Crystal record: SnMoSe2S2 (P3m1)

SnMoSe2S2 was modelled from WMoSe4 (P-6m2; itself made from WSe2 by substitution) by replacing 50% of the Se by S in an ordered pattern, then replacing W by Sn.

Method
We optimised the atoms and lattice with plane-wave PBE+D3(BJ) in our DFT code, keeping the symmetry.

Computing times, on virtual CPUs of a shared Intel Xeon (Granite Rapids) server
Method | k-points | One run
PBE+D3(BJ) (our DFT code) | 15×15×3 | 1.9 min on 1 CPU
r2SCAN+rVV10 (VASP) | 15×15×3 | not given
HSE06+D3(BJ) (our DFT code) | 8×8×2 | 2.9 min on 2 CPUs
One run is the wall time to compute the 6-atom cell from scratch, at fixed geometry with those k-points, plus any analysis of its bands, orbitals and charges, which differs between methods.

The density of states is a broadened average over interpolated bands, and can be 20% or more from the value at the Fermi level itself. The formation energy's elemental references include the S8 molecule.

Properties
Method | Formation energy (eV/atom) | Volume per atom (Å³) | Density of states at E_F (states/eV per atom)
PBE+D3(BJ) | −0.402 | 20.75 | 0.26

It has no band gap in PBE+D3(BJ).

Structure
The crystal is trigonal (P3m1). Its primitive cell in POSCAR format:
SnMoSe2S2
1.0
3.4316 0 0
-1.7158 2.9719 0
0 0 12.2103
S Se Mo Sn
2 2 1 1
Direct
0.3333 0.6667 0.6244
0.6667 0.3333 0.139
0.3333 0.6667 0.3705
0.6667 0.3333 0.8559
0.6667 0.3333 0.5049
0.3333 0.6667 0.0053